Relaxed structures: Au3In2Sb

Films of Au3In2Sb with (010) faces were cut to different thicknesses. Each has the bulk's composition, and bare surfaces. Indices refer to the conventional cell of the ordered crystal (C2/m). The in-plane lattice was held at the bulk's, and all atoms relaxed.

The (010) surface of Au3In2Sb (C2/m), 5.2 Å film, relaxed in PBEsol (Quantum ESPRESSO):
12
Lattice="5.7614 -0.0055 0 -2.2907 8.3468 0 0 0 15.6182" pbc="T T F"
In 1.653 1.437 6.263
In 1.818 6.904 6.263
Sb -1.145 4.173 6.504
Au 4.577 1.308 6.712
Au -1.106 7.034 6.712
Au 1.735 4.171 6.929
Au 2.881 -0.003 8.689
Au 0.039 2.86 8.906
Au 3.432 5.481 8.906
Sb 0 0 9.115
In 2.963 2.731 9.355
In 0.507 5.61 9.355

The (010) surface of Au3In2Sb (C2/m), 7.9 Å film, relaxed in PBEsol (Quantum ESPRESSO):
18
Lattice="5.7614 -0.0055 0 -2.2907 8.3468 0 0 0 18.2364" pbc="T T F"
In 1.318 1.391 6.189
In 2.153 6.95 6.189
Sb -1.145 4.173 6.516
Au 1.735 4.171 6.707
Au 4.242 1.352 6.938
Au -0.771 6.99 6.938
Sb 0 0 9.118
Au 2.881 -0.003 9.118
In 2.523 2.723 9.118
Au -0.311 3.016 9.118
Au 3.782 5.325 9.118
In 0.947 5.618 9.118
Au 4.242 1.352 11.298
Au -0.771 6.99 11.298
Au 1.735 4.171 11.529
Sb -1.145 4.173 11.72
In 1.318 1.391 12.047
In 2.153 6.95 12.047

The (010) surface of Au3In2Sb (C2/m), 10.5 Å film, relaxed in PBEsol (Quantum ESPRESSO):
24
Lattice="5.7614 -0.0055 0 -2.2907 8.3468 0 0 0 20.8546" pbc="T T F"
In 2.038 1.394 6.234
In 1.433 6.947 6.234
Au 4.857 1.153 6.665
Au 1.735 4.171 6.658
Au -1.386 7.189 6.665
Sb -1.145 4.173 6.756
In 1.949 2.692 9.087
In 1.522 5.65 9.087
Sb 0 0 9.218
Au 2.881 -0.003 9.172
Au 4.838 2.724 9.154
Au -1.367 5.617 9.154
Sb -1.145 4.173 11.637
Au -0.222 1.444 11.7
Au 1.735 4.171 11.683
Au 3.693 6.898 11.7
In 2.667 1.476 11.768
In 0.804 6.865 11.768
Sb 0 0 14.099
Au 2.881 -0.003 14.196
Au -0.241 3.015 14.19
Au 3.711 5.326 14.19
In 2.578 2.774 14.621
In 0.892 5.568 14.621
